Relaxed structures: AuAgTe4

One point defect at a time was put into AuAgTe4: Ag vacancy; Ag-on-Au antisite; Te interstitial. The perfect cell has 24 atoms. Its lattice was held, and the atoms relaxed.

AuAgTe4 (P2/c), relaxed in PBE (Quantum ESPRESSO):
{"group": "P2/c", "cell": {"a": 9.082, "b": 4.546, "c": 10.269, "beta": 123.9}, "sites": [["Ag", "2f", 0.5, 0.4853, 0.75], ["Au", "2a", 0, 0, 0], ["Te", "4g", 0.1923, 0.4047, 0.9539], ["Te", "4g", 0.2982, 0.0283, 0.7951]]}

A neutral Ag vacancy in AuAgTe4 (P2/c), 24-atom cell, relaxed in r2SCAN (VASP):
23
Lattice="0 -9.2083 0 -9.007 -4.6042 -0.0032 -3.2846 4.6042 -8.5005" pbc="T T T"
Te -5.282 -1.803 -8.116
Te -5.313 2.813 -8.116
Te -7.142 -4.794 -6.716
Te -7.127 -0.19 -6.722
Ag -9.219 -2.276 -6.378
Te -11.31 -9.398 -6.033
Te -11.295 -4.794 -6.04
Te -4.148 -6.407 -4.636
Te -4.117 -1.791 -4.636
Au -6.134 -4.586 -4.248
Au -6.136 -0.011 -4.239
Te -8.212 -7.474 -4.044
Te -8.13 -2.78 -3.871
Te -9.968 -8.994 -2.511
Te -0.969 0.19 -2.506
Ag -3.073 -6.983 -2.126
Ag -3.073 -2.338 -2.126
Te -5.177 -9.018 -1.745
Te -5.184 -4.389 -1.744
Te -7.023 -7.384 -0.384
Te -6.941 -12.078 -0.211
Au -0.012 -4.586 -0.004
Au -0.01 -0.011 -0.013

A neutral Ag vacancy in AuAgTe4 (P2/c), 24-atom cell, relaxed in PBE (Quantum ESPRESSO):
23
Lattice="0 -9.0912 0 -9.0817 -4.5456 -0.0239 -3.3314 4.5456 -8.5316" pbc="T T T"
Te -5.353 -1.842 -8.129
Te -5.377 2.706 -8.129
Te -7.232 -4.699 -6.756
Te -7.218 -0.147 -6.759
Ag -9.31 -2.258 -6.417
Te -11.402 -9.238 -6.074
Te -11.387 -4.699 -6.077
Te -4.185 -6.388 -4.68
Te -4.161 -1.84 -4.68
Au -6.19 -4.527 -4.268
Au -6.187 -0.011 -4.258
Te -8.28 -7.309 -4.077
Te -8.206 -2.681 -3.882
Te -10.065 -8.911 -2.565
Te -1.002 0.149 -2.539
Ag -3.103 -6.887 -2.139
Ag -3.103 -2.308 -2.139
Te -5.205 -8.943 -1.739
Te -5.223 -4.366 -1.736
Te -7.082 -7.226 -0.42
Te -7.008 -11.854 -0.225
Au -0.017 -4.527 -0.01
Au -0.019 -0.011 -0.02

A neutral Ag-on-Au antisite in AuAgTe4 (P2/c), 24-atom cell, relaxed in r2SCAN (VASP):
24
Lattice="0 -9.2083 0 -9.007 -4.6042 -0.0032 -3.2846 4.6042 -8.5005" pbc="T T T"
Te -5.278 -1.805 -8.134
Te -5.289 2.81 -8.136
Te -7.138 -4.77 -6.783
Te -7.116 -0.173 -6.751
Ag -9.213 -6.798 -6.387
Ag -9.228 -2.206 -6.383
Te -11.322 -9.389 -6.004
Te -2.322 -0.186 -6.001
Te -4.117 -6.43 -4.613
Te -4.159 -1.81 -4.605
Ag -6.146 -4.604 -4.252
Au -6.146 0 -4.252
Te -8.133 -7.399 -3.899
Te -8.175 -2.778 -3.89
Te -9.97 -9.022 -2.503
Te -0.97 0.18 -2.5
Ag -3.064 -7.002 -2.12
Ag -3.079 -2.41 -2.117
Te -5.175 -9.035 -1.752
Te -5.154 -4.438 -1.721
Te -7.003 -12.018 -0.368
Te -7.014 -7.403 -0.369
Au 0 -4.604 0
Au 0 0 0

A neutral Ag-on-Au antisite in AuAgTe4 (P2/c), 24-atom cell, relaxed in PBE (Quantum ESPRESSO):
24
Lattice="0 -9.0912 0 -9.0817 -4.5456 -0.0239 -3.3314 4.5456 -8.5316" pbc="T T T"
Te -5.34 -1.852 -8.143
Te -5.348 2.705 -8.144
Te -7.236 -4.673 -6.833
Te -7.22 -0.136 -6.802
Ag -9.304 -6.753 -6.427
Ag -9.32 -2.214 -6.423
Te -11.415 -9.229 -6.034
Te -11.406 -4.683 -6.04
Te -4.165 -6.42 -4.659
Te -4.199 -1.847 -4.652
Ag -6.207 -4.546 -4.278
Au -6.207 0 -4.278
Te -8.214 -7.244 -3.904
Te -8.248 -2.671 -3.896
Te -1.007 -4.408 -2.516
Te -0.998 0.138 -2.521
Ag -3.093 -6.877 -2.132
Ag -3.109 -2.338 -2.128
Te -5.193 -8.956 -1.753
Te -5.177 -4.418 -1.722
Te -7.065 -11.797 -0.411
Te -7.073 -7.24 -0.412
Au 0 -4.546 0
Au 0 0 0

A neutral Te interstitial in AuAgTe4 (P2/c), 24-atom cell, relaxed in r2SCAN (VASP):
25
Lattice="0 -9.2083 0 -9.007 -4.6042 -0.0032 -3.2846 4.6042 -8.5005" pbc="T T T"
Au -3.38 4.483 -8.443
Au -3.399 0.05 -8.349
Te -5.248 -1.943 -8.002
Te -5.293 2.67 -7.902
Te -6.957 -4.483 -6.632
Te -7.178 -0.228 -6.638
Te -9.315 -7.216 -6.259
Ag -9.271 -2.231 -6.281
Te -2.425 -4.835 -5.884
Te -2.546 0.068 -5.825
Te -4.231 -1.823 -4.56
Te -4.267 -6.535 -4.516
Au -6.264 -9.275 -4.102
Au -6.117 -4.542 -4.124
Te -8.185 -2.784 -3.816
Te -8.137 -7.392 -3.585
Te -1.053 0.121 -2.461
Te -1.04 -4.581 -2.364
Ag -2.74 -2.373 -2.293
Ag -3.054 -6.86 -2.033
Te -5.248 -8.823 -1.66
Te -5.247 -4.526 -1.61
Te -7.322 -12.013 -0.505
Ag -4.636 -11.132 -0.332
Te -7.145 -7.304 -0.235

A neutral Te interstitial in AuAgTe4 (P2/c), 24-atom cell, relaxed in PBE (Quantum ESPRESSO):
25
Lattice="0 -9.0912 0 -9.0817 -4.5456 -0.0239 -3.3314 4.5456 -8.5316" pbc="T T T"
Au -3.416 -4.583 -8.438
Au -3.437 0.063 -8.397
Te -5.361 -1.952 -7.955
Te -5.299 2.561 -7.953
Te -7.099 -4.465 -6.697
Te -7.308 -0.216 -6.687
Te -9.513 -6.935 -6.288
Ag -9.376 -2.287 -6.288
Te -2.385 -4.709 -5.873
Te -2.547 0.148 -5.803
Te -4.303 -6.616 -4.657
Te -4.325 -1.924 -4.615
Au -6.161 -4.503 -4.171
Au -6.324 -9.157 -4.124
Te -8.197 -2.612 -3.772
Te -8.164 -7.171 -3.565
Te -1.052 -4.434 -2.444
Te -1.121 0.232 -2.446
Ag -2.782 -2.219 -2.316
Ag -3.107 -6.808 -2.046
Te -5.074 -4.755 -1.715
Te -5.245 -8.87 -1.631
Te -7.538 -11.575 -0.478
Te -7.172 -7.123 -0.303
Ag -4.717 -2.278 -0.347
